Relaxed structures: Ga6NP5

One point defect at a time was put into Ga6NP5: Ga vacancy (next to 1 N); P interstitial; Cu interstitial. The perfect cell has 24 atoms. Its lattice was held, and the atoms relaxed.

Ga6NP5 (C222), relaxed in r2SCAN+D4:
{"group": "C222", "cell": {"a": 5.282, "b": 15.739, "c": 5.277}, "sites": [["Ga", "4k", 0.25, 0.25, 0.2354], ["Ga", "8l", 0.2249, 0.0737, 0.7209], ["N", "2d", 0, 0, 0.5], ["P", "2b", 0, 0.5, 0], ["P", "4g", 0, 0.1593, 0], ["P", "4h", 0, 0.3356, 0.5]]}

A neutral Ga vacancy (next to 1 N) in Ga6NP5 (C222), 24-atom cell, relaxed in r2SCAN:
23
Lattice="5.3044 0 -5.2954 -5.3044 0 -5.2954 -2.6522 7.9028 0" pbc="T T T"
Ga -1.314 3.932 -9.235
P -2.494 5.459 -7.952
P -0.001 2.504 -7.935
P -0.098 7.686 -7.874
Ga 1.387 3.924 -6.725
Ga -3.913 4.033 -6.689
Ga -1.215 1.167 -6.425
P 0.081 5.334 -5.406
P 2.647 2.542 -5.3
P -2.689 2.609 -5.266
P -5.294 5.323 -5.31
N -0.238 0.207 -5.083
Ga -4.12 1.079 -4.08
Ga 1.132 1.149 -4.124
Ga 1.483 6.735 -4.134
Ga -3.856 6.77 -4.127
Ga -1.274 3.994 -3.986
P 2.654 0.012 -2.66
P -2.624 5.379 -2.697
P 0.002 2.57 -2.622
Ga -1.229 1.076 -1.187
Ga -1.447 6.726 -1.199
N -2.643 7.887 -0.018

A neutral Ga vacancy (next to 1 N) in Ga6NP5 (C222), 24-atom cell, relaxed in PBEsol:
23
Lattice="5.2909 0 -5.2867 -5.2909 0 -5.2867 -2.6455 7.8805 0" pbc="T T T"
Ga -1.307 3.935 -9.216
P -0.002 2.487 -7.93
P -2.376 5.529 -7.891
P -0.173 7.599 -7.833
Ga 1.373 3.914 -6.717
Ga -3.855 4.044 -6.686
Ga -1.214 1.16 -6.417
P 0.048 5.343 -5.435
P 2.631 2.545 -5.283
P -5.275 5.306 -5.32
P -2.678 2.599 -5.249
N -0.247 0.202 -5.069
Ga -4.116 1.059 -4.082
Ga 1.125 1.14 -4.117
Ga 1.491 6.682 -4.127
Ga -3.871 6.757 -4.11
Ga -1.254 3.987 -3.984
P 2.651 0.001 -2.663
P -2.625 5.362 -2.701
P 0.016 2.571 -2.608
Ga -1.242 1.063 -1.187
Ga -1.453 6.707 -1.205
N -2.645 7.855 -0.027

A neutral Ga vacancy (next to 1 N) in Ga6NP5 (C222), 24-atom cell, relaxed in r2SCAN+D4:
23
Lattice="5.2817 0 -5.2774 -5.2817 0 -5.2774 -2.6408 7.8695 0" pbc="T T T"
Ga -1.31 3.921 -9.2
P -0.002 2.492 -7.91
P -2.456 5.461 -7.909
P -0.116 7.639 -7.837
Ga 1.376 3.911 -6.701
Ga -3.884 4.021 -6.668
Ga -1.208 1.158 -6.406
P 0.068 5.324 -5.399
P 2.633 2.536 -5.279
P -5.271 5.299 -5.296
P -2.676 2.594 -5.247
N -0.233 0.197 -5.07
Ga -4.105 1.071 -4.068
Ga 1.129 1.139 -4.113
Ga -3.845 6.74 -4.111
Ga 1.478 6.698 -4.119
Ga -1.265 3.979 -3.976
P 2.643 0.008 -2.653
P -2.614 5.355 -2.689
P 0.007 2.56 -2.614
Ga -1.228 1.072 -1.183
Ga -1.443 6.698 -1.196
N -2.634 7.852 -0.019

A neutral P interstitial in Ga6NP5 (C222), 24-atom cell, spin-polarized, relaxed in r2SCAN:
25
Lattice="5.3044 0 -5.2954 -5.3044 0 -5.2954 -2.6522 7.9028 0" pbc="T T T"
Ga -1.301 3.988 -9.34
P 0.009 2.624 -8.054
P -2.665 5.3 -8.066
P 0.014 7.856 -7.939
Ga -1.52 1.541 -6.739
Ga 1.401 3.816 -6.648
Ga -4.065 4.159 -6.631
Ga -1.272 6.363 -6.612
N -5.304 0.026 -5.297
P 2.779 2.565 -5.318
P -2.794 2.778 -5.278
P 0.151 5.171 -5.274
P -5.416 5.433 -5.318
N -2.537 6.895 -5.296
P -0.177 0.579 -5.18
Ga 1.484 6.76 -4.15
Ga -4.101 1.163 -4.124
Ga -3.913 6.435 -3.973
Ga 1.395 1.531 -3.86
Ga -1.303 3.966 -3.899
P 2.619 0 -2.691
P -0.018 2.66 -2.496
P -2.611 5.284 -2.527
Ga -1.175 1.12 -1.191
Ga -1.504 6.823 -1.186

A neutral P interstitial in Ga6NP5 (C222), 24-atom cell, spin-polarized, relaxed in PBEsol:
25
Lattice="5.2909 0 -5.2867 -5.2909 0 -5.2867 -2.6455 7.8805 0" pbc="T T T"
Ga -1.22 4.079 -9.281
P -0.045 2.6 -7.996
P -2.671 5.304 -8.006
P -0.003 7.82 -7.906
Ga -1.628 1.483 -6.729
Ga 1.391 3.754 -6.614
Ga -4.083 4.092 -6.638
Ga -1.262 6.308 -6.529
P 0.145 0.643 -5.581
N 5.262 0 -5.266
P 2.88 2.648 -5.283
P -5.362 5.477 -5.349
P -2.843 2.73 -5.234
P 0.158 5.1 -5.218
N -2.426 6.954 -5.121
Ga -4.148 1.133 -4.071
Ga 1.449 6.732 -4.116
Ga -3.881 6.481 -3.976
Ga 1.415 1.592 -3.939
Ga -1.348 3.93 -3.878
P -0.133 7.867 -2.745
P -0.051 2.59 -2.529
P -2.662 5.244 -2.519
Ga -1.191 1.096 -1.162
Ga -1.554 6.788 -1.197

A neutral P interstitial in Ga6NP5 (C222), 24-atom cell, spin-polarized, relaxed in r2SCAN+D4:
25
Lattice="5.2817 0 -5.2774 -5.2817 0 -5.2774 -2.6408 7.8695 0" pbc="T T T"
Ga -1.295 3.972 -9.308
P 0.008 2.608 -8.027
P -2.653 5.28 -8.039
P 0.014 7.828 -7.912
Ga -1.52 1.53 -6.721
Ga 1.395 3.793 -6.627
Ga -4.046 4.148 -6.607
Ga -1.261 6.338 -6.592
N -5.281 0.026 -5.28
P 2.768 2.551 -5.299
P -2.783 2.768 -5.26
P 0.153 5.146 -5.257
P -5.392 5.415 -5.298
N -2.517 6.864 -5.273
P -0.186 0.578 -5.16
Ga -4.082 1.157 -4.113
Ga 1.477 6.732 -4.139
Ga -3.894 6.411 -3.956
Ga -1.297 3.95 -3.887
Ga 1.385 1.527 -3.846
P -0.038 7.863 -2.687
P -0.019 2.652 -2.483
P -2.599 5.259 -2.516
Ga -1.169 1.114 -1.187
Ga -1.499 6.794 -1.184

A neutral Cu interstitial in Ga6NP5 (C222), 24-atom cell, relaxed in r2SCAN:
25
Lattice="5.3044 0 -5.2954 -5.3044 0 -5.2954 -2.6522 7.9028 0" pbc="T T T"
Ga -1.275 3.948 -9.207
P -2.543 5.406 -7.953
P -2.546 0 -7.941
P 0.062 2.509 -7.924
Ga -3.872 3.951 -6.754
Ga 1.432 3.951 -6.625
Ga -1.335 6.74 -6.472
Ga -1.07 1.08 -6.431
N -5.235 0.027 -5.286
P -2.542 2.586 -5.332
P 2.75 2.57 -5.296
P -5.203 5.317 -5.332
P 0.114 5.332 -5.296
N -2.51 7.876 -5.286
Ga -4.021 1.138 -4.121
Ga 1.312 1.136 -4.117
Ga -3.723 6.765 -4.121
Ga 1.553 6.766 -4.117
Cu -3.872 3.951 -3.914
Ga -1.165 3.955 -3.912
P -2.546 0 -2.652
P 0.103 2.497 -2.658
P -2.502 5.394 -2.628
Ga -1.105 1.163 -1.176
Ga -1.37 6.823 -1.136

A neutral Cu interstitial in Ga6NP5 (C222), 24-atom cell, relaxed in PBEsol:
25
Lattice="5.2909 0 -5.2867 -5.2909 0 -5.2867 -2.6455 7.8805 0" pbc="T T T"
Ga -1.27 3.933 -9.189
P -2.54 0 -7.923
P 0.058 2.495 -7.906
P -2.533 5.398 -7.944
Ga -3.862 3.94 -6.758
Ga 1.429 3.94 -6.618
Ga -1.334 6.725 -6.458
Ga -1.071 1.076 -6.411
N -5.218 0.028 -5.275
P -2.539 2.588 -5.327
P 2.744 2.563 -5.289
P -5.186 5.292 -5.327
P 0.113 5.317 -5.289
N -2.506 7.852 -5.275
Ga -4.008 1.14 -4.116
Ga 1.306 1.132 -4.116
Ga -3.717 6.741 -4.116
Ga 1.551 6.749 -4.116
Cu -3.862 3.94 -3.904
Ga -1.164 3.947 -3.902
P 0.099 2.482 -2.657
P -2.54 0 -2.649
P -2.492 5.386 -2.619
Ga -1.1 1.155 -1.171
Ga -1.362 6.804 -1.124

A neutral Cu interstitial in Ga6NP5 (C222), 24-atom cell, relaxed in r2SCAN+D4:
25
Lattice="5.2817 0 -5.2774 -5.2817 0 -5.2774 -2.6408 7.8695 0" pbc="T T T"
Ga -1.27 3.93 -9.175
P -2.535 0 -7.912
P 0.06 2.495 -7.894
P -2.531 5.385 -7.927
Ga -3.856 3.935 -6.736
Ga 1.426 3.935 -6.602
Ga -1.067 1.075 -6.407
Ga -1.33 6.713 -6.449
N -5.211 0.027 -5.268
P -2.53 2.576 -5.316
P 2.739 2.56 -5.278
P -5.181 5.293 -5.316
P 0.113 5.31 -5.278
N -2.501 7.843 -5.268
Ga -4.002 1.134 -4.108
Ga 1.306 1.131 -4.104
Ga -3.71 6.736 -4.108
Ga 1.546 6.738 -4.104
Cu -3.856 3.935 -3.899
Ga -1.16 3.94 -3.897
P -2.535 0 -2.643
P 0.101 2.484 -2.65
P -2.489 5.374 -2.617
Ga -1.099 1.157 -1.172
Ga -1.362 6.795 -1.13
